Relaxed structures: In2PSb

One point defect at a time was put into In2PSb: P vacancy; Sb-on-P antisite. The perfect cell has 36 atoms. Its lattice was held, and the atoms relaxed.

A neutral P vacancy in In2PSb (P3m1), 36-atom cell, relaxed in PBE (VASP):
{"group": "R3m", "cell": {"a": 13.322, "c": 21.989}, "sites": [["In", "3a", 0, 0, 0.114], ["In", "3a", 0, 0, 0.4531], ["In", "3a", 0, 0, 0.8453], ["In", "9b", 0.2183, 0.1091, 0.6092], ["In", "9b", 0.2192, 0.4384, 0.5954], ["In", "9b", 0.2205, 0.1102, 0.2673], ["In", "18c", 0.0021, 0.3338, 0.4494], ["P", "3a", 0, 0, 0.2319], ["P", "3a", 0, 0, 0.5703], ["P", "18c", 0.0009, 0.3393, 0.9012], ["Sb", "9b", 0.194, 0.097, 0.7442], ["Sb", "9b", 0.2196, 0.1098, 0.3985], ["Sb", "9b", 0.2218, 0.4435, 0.7282]]}

A neutral Sb-on-P antisite in In2PSb (P3m1), 36-atom cell, relaxed in PBE (VASP):
{"group": "R3m", "cell": {"a": 13.322, "c": 21.989}, "sites": [["In", "3a", 0, 0, 0.1178], ["In", "3a", 0, 0, 0.452], ["In", "3a", 0, 0, 0.7758], ["In", "9b", 0.2144, 0.4288, 0.6072], ["In", "9b", 0.2215, 0.1108, 0.2713], ["In", "9b", 0.2219, 0.4437, 0.2694], ["In", "18c", 0.0013, 0.3335, 0.4529], ["P", "3a", 0, 0, 0.2359], ["P", "3a", 0, 0, 0.5697], ["P", "18c", 0.0025, 0.3334, 0.2368], ["Sb", "3a", 0, 0, 0.9034], ["Sb", "9b", 0.2205, 0.441, 0.3991], ["Sb", "9b", 0.2209, 0.4419, 0.7368], ["Sb", "9b", 0.222, 0.4439, 0.0685]]}
